V6Cr4MoIn (Immm)

This crystal was modelled from V6Cr5Al (Immm) by replacing Al by In, then replacing 20% of the Cr by Mo in an ordered pattern.

The geometry is from r2SCAN (our DFT code, 500 eV cutoff) under symmetry constraints. Values from the hybrid HSE06 (our DFT code) and PBEsol (our DFT code) follow a separate relaxation.

Computing times, on virtual CPUs of a shared AMD EPYC server
Method | k-points | One run
r2SCAN (our DFT code) | 8×8×8 | 2 min on 1 CPU
r2SCAN (VASP) | 8×8×8 | not given
PBEsol (our DFT code) | 8×8×8 | 88 s on 1 CPU
r2SCAN+rVV10 (our DFT code) | 8×8×8 | 86 s on 1 CPU
HSE12s (our DFT code) | 8×8×8 | 76 s on 16 CPUs
HSE06 (our DFT code) | 8×8×8 | 61 s on 16 CPUs
One run is the wall time to compute the 12-atom cell from scratch, at fixed geometry with those k-points, plus any analysis of its bands, orbitals and charges, which differs between methods.

The properties listed below are for a state with no moment on Cr. HSE06 tends to make a metal's bands too wide and its moments too large, so a GGA is often nearer to measurement. The density of states is a broadened average over interpolated bands, and can be 20% or more from the value at the Fermi level itself.

The crystal is orthorhombic (Immm). Its primitive cell in POSCAR format:
V6Cr4MoIn
1.0
-4.3008 0 0
0 5.9713 0
2.1504 -2.9857 -6.2349
In V Mo Cr
1 6 1 4
Direct
0.5 0.5 0
0 0.2285 0
0 0.7715 0
0.6787 0.9365 0.3575
0.3213 0.0635 0.6425
0.6787 0.4209 0.3575
0.3213 0.5791 0.6425
0.5 0 0
0.829 0.829 0.658
0.171 0.171 0.342
0.1651 0.6651 0.3302
0.8349 0.3349 0.6698

Formation energy (eV/atom): r2SCAN gives 0.090, HSE06 gives 0.309, PBEsol gives 0.021
Volume per atom (Å³): r2SCAN gives 13.34, HSE06 gives 13.23, PBEsol gives 13.07
Bulk modulus (GPa): PBEsol gives 212
Density of states within 0.4 eV of E_F (states/eV per atom): r2SCAN gives 0.83, HSE06 gives 0.55, PBEsol gives 0.87
Shear modulus (GPa): PBEsol gives 62
Debye temperature from elasticity (K): PBEsol gives 404

It has no band gap in r2SCAN, and the states at the Fermi level are mainly V d and Cr d. It has none in HSE12s or HSE06 either.

At 0 K, PBEsol finds no imaginary vibration at the zone centre. In r2SCAN it is unstable against its elements.